Computed properties of Zr3PtPdNiAl3 (P-62m)

Zr3PtPdNiAl3 was modelled from Zr3PtPdNiAl3 (P-6) by rearranging the Pd and Pt atoms into a pattern of space group P-62m.

We optimised the atoms and lattice with plane-wave r2SCAN in VASP, keeping the symmetry. We then ran TM (VASP) on the result. For comparison we relaxed it with PBEsol (VASP) and the machine-learned potential MACE-MPA-0.

Computing times, on virtual CPUs of a shared AMD EPYC server
Method | k-points | One run
r2SCAN (VASP) | 5×5×5 | not given
r2SCAN (GPAW) | 5×5×5 | 23 min on 8 CPUs
PBEsol (VASP) | 5×5×5 | not given
TM (VASP) | 5×5×5 | not given
TPSS (VASP) | 5×5×5 | not given
MACE-MPA-0 | n/a | under 1 s on 1 CPU
One run is the wall time to compute the 18-atom cell from scratch, at fixed geometry with those k-points, plus any analysis of its bands, orbitals and charges, which differs between methods.

The properties listed below are for a state with no moment on Ni. TM is Tao and Mo's meta-GGA, which comes from an expansion of the density matrix. The density of states is a broadened average over interpolated bands, and can be 20% or more from the value at the Fermi level itself. The k-mesh alone can make changes of about 3% in the density of states, so its trend here is hardly resolved.

data_Zr3PtPdNiAl3
_symmetry_space_group_name_H-M 'P-62m'
_symmetry_Int_Tables_number 189
_cell_length_a 7.076
_cell_length_b 7.076
_cell_length_c 7.093
_cell_angle_alpha 90
_cell_angle_beta 90
_cell_angle_gamma 120
loop_
_atom_site_label
_atom_site_fract_x
_atom_site_fract_y
_atom_site_fract_z
Al1 0 0.7604 0.5
Al2 0 0.7543 0
Ni1 0 0 0.245
Zr1 0 0.3981 0.2495
Pd1 0.3333 0.6667 0.5
Pt1 0.3333 0.6667 0

At 0 K, MACE-MPA-0 finds a vibration that is very soft or unstable.

Formation energy (eV/atom): r2SCAN gives −0.888, PBEsol gives −0.839, MACE-MPA-0 gives −0.826
Volume per atom (Å³): r2SCAN gives 17.09, PBEsol gives 16.79, MACE-MPA-0 gives 17.30
Bulk modulus (GPa): MACE-MPA-0 gives 133
Density of states within 0.4 eV of E_F (states/eV per atom): r2SCAN gives 0.43, PBEsol gives 0.49, TM gives 0.49

It has no band gap in r2SCAN. The force field EAM has no result, as it relaxes the crystal to another structure.